Relaxed structures: Bi

A uniaxial stress strained pure Bi along [010]. Positive strain is tensile. The atoms and the rest of the lattice relaxed, so that the only stress is the imposed one.

Bi (Cmce), relaxed in HSEsol:
{"group": "Cmce", "cell": {"a": 11.203, "b": 6.684, "c": 6.522}, "sites": [["Bi", "8d", 0.206, 0, 0], ["Bi", "8f", 0, 0.1877, 0.3421]]}

Bi (Cmce), -1% uniaxial strain along [010], relaxed in PBEsol:
{"group": "Cmce", "cell": {"a": 11.396, "b": 6.594, "c": 6.551}, "sites": [["Bi", "8d", 0.2064, 0, 0], ["Bi", "8f", 0, 0.1815, 0.3328]]}

Bi (Cmce), -1% uniaxial strain along [010], relaxed in HSEsol:
{"group": "Cmce", "cell": {"a": 11.26, "b": 6.615, "c": 6.534}, "sites": [["Bi", "8d", 0.2057, 0, 0], ["Bi", "8f", 0, 0.1855, 0.3385]]}

Bi (Cmce), -1% uniaxial strain along [010], relaxed in HSE06:
{"group": "Cmce", "cell": {"a": 11.377, "b": 6.716, "c": 6.586}, "sites": [["Bi", "8d", 0.2048, 0, 0], ["Bi", "8f", 0, 0.1897, 0.3444]]}

Bi (Cmce), -2% uniaxial strain along [010], relaxed in PBEsol:
{"group": "Cmce", "cell": {"a": 11.454, "b": 6.527, "c": 6.567}, "sites": [["Bi", "8d", 0.2062, 0, 0], ["Bi", "8f", 0, 0.1807, 0.3311]]}

Bi (Cmce), -2% uniaxial strain along [010], relaxed in HSEsol:
{"group": "Cmce", "cell": {"a": 11.312, "b": 6.548, "c": 6.548}, "sites": [["Bi", "8d", 0.2056, 0, 0], ["Bi", "8f", 0, 0.1841, 0.3363]]}

Bi (Cmce), -2% uniaxial strain along [010], relaxed in HSE06:
{"group": "Cmce", "cell": {"a": 11.422, "b": 6.648, "c": 6.603}, "sites": [["Bi", "8d", 0.2043, 0, 0], ["Bi", "8f", 0, 0.1865, 0.3399]]}

Bi (Cmce), -3% uniaxial strain along [010], relaxed in PBEsol:
{"group": "Cmce", "cell": {"a": 11.512, "b": 6.46, "c": 6.582}, "sites": [["Bi", "8d", 0.206, 0, 0], ["Bi", "8f", 0, 0.1803, 0.33]]}

Bi (Cmce), -3% uniaxial strain along [010], relaxed in HSEsol:
{"group": "Cmce", "cell": {"a": 11.361, "b": 6.482, "c": 6.568}, "sites": [["Bi", "8d", 0.205, 0, 0], ["Bi", "8f", 0, 0.1821, 0.6662]]}

Bi (Cmce), -3% uniaxial strain along [010], relaxed in HSE06:
{"group": "Cmce", "cell": {"a": 11.474, "b": 6.58, "c": 6.62}, "sites": [["Bi", "8d", 0.204, 0, 0], ["Bi", "8f", 0, 0.1842, 0.663]]}

Bi (Cmce), -3% uniaxial strain along [010], other dimensions held, relaxed in PBEsol:
{"group": "Cmce", "cell": {"a": 11.342, "b": 6.46, "c": 6.535}, "sites": [["Bi", "8d", 0.2078, 0, 0], ["Bi", "8f", 0, 0.1796, 0.671]]}

Bi (Cmce), -3% uniaxial strain along [010], other dimensions held, relaxed in HSEsol:
{"group": "Cmce", "cell": {"a": 11.207, "b": 6.482, "c": 6.521}, "sites": [["Bi", "8d", 0.2072, 0, 0], ["Bi", "8f", 0, 0.1829, 0.334]]}

Bi (Cmce), -3% uniaxial strain along [010], other dimensions held, relaxed in HSE06:
{"group": "Cmce", "cell": {"a": 11.334, "b": 6.58, "c": 6.572}, "sites": [["Bi", "8d", 0.206, 0, 0], ["Bi", "8f", 0, 0.1845, 0.3367]]}
